Relaxed structures: TaNbMo3

Films of TaNbMo3 with (11-20) faces were cut to different thicknesses. Each has the bulk's composition, and bare surfaces. The in-plane lattice was held at the bulk's, and all atoms relaxed.

The (11-20) surface of TaNbMo3 (R3m), 4.5 Å film, relaxed in PBE (VASP):
10
Lattice="7.0202 0 0 -1.1539 5.2307 0 0 0 15.2689" pbc="T T F"
Nb 5.468 3.712 6.519
Ta 0.396 1.521 6.562
Mo 2.938 2.592 6.624
Mo 4.752 0.573 6.653
Mo 1.112 4.679 6.658
Mo 5.199 2.064 8.611
Mo 0.665 3.188 8.616
Mo -1.149 5.207 8.645
Nb 2.535 1.097 8.75
Ta 3.329 4.136 8.707

The (11-20) surface of TaNbMo3 (R3m), 6.8 Å film, relaxed in PBE (VASP):
15
Lattice="7.0202 0 0 -1.1539 5.2307 0 0 0 17.5377" pbc="T T F"
Ta 0.372 1.527 6.532
Nb 5.489 3.717 6.5
Mo 4.762 0.596 6.607
Mo 2.941 2.602 6.586
Mo 1.102 4.636 6.614
Nb 2.545 1.076 8.769
Mo 5.189 2.063 8.769
Mo 0.674 3.16 8.769
Ta 3.323 4.159 8.769
Mo -1.153 5.229 8.769
Mo 4.762 0.596 10.93
Mo 1.102 4.636 10.924
Ta 0.372 1.527 11.006
Mo 2.941 2.602 10.951
Nb 5.489 3.717 11.038

The (11-20) surface of TaNbMo3 (R3m), 9.1 Å film, relaxed in PBE (VASP):
20
Lattice="7.0202 0 0 -1.1539 5.2307 0 0 0 19.8066" pbc="T T F"
Nb 5.481 3.709 6.521
Mo 4.755 0.584 6.615
Ta 0.38 1.532 6.552
Mo 2.938 2.604 6.592
Mo 1.115 4.651 6.619
Nb 2.55 1.075 8.774
Mo 5.187 2.062 8.753
Mo 0.678 3.164 8.754
Ta 3.313 4.161 8.767
Mo -1.153 5.227 8.76
Ta 0.38 1.546 11.04
Mo 2.934 2.612 11.046
Nb 5.483 3.69 11.033
Mo 4.765 0.549 11.052
Mo 1.1 4.677 11.053
Mo 5.202 2.036 13.187
Mo 0.668 3.199 13.192
Mo -1.149 5.22 13.214
Nb 2.547 1.093 13.286
Ta 3.313 4.147 13.254
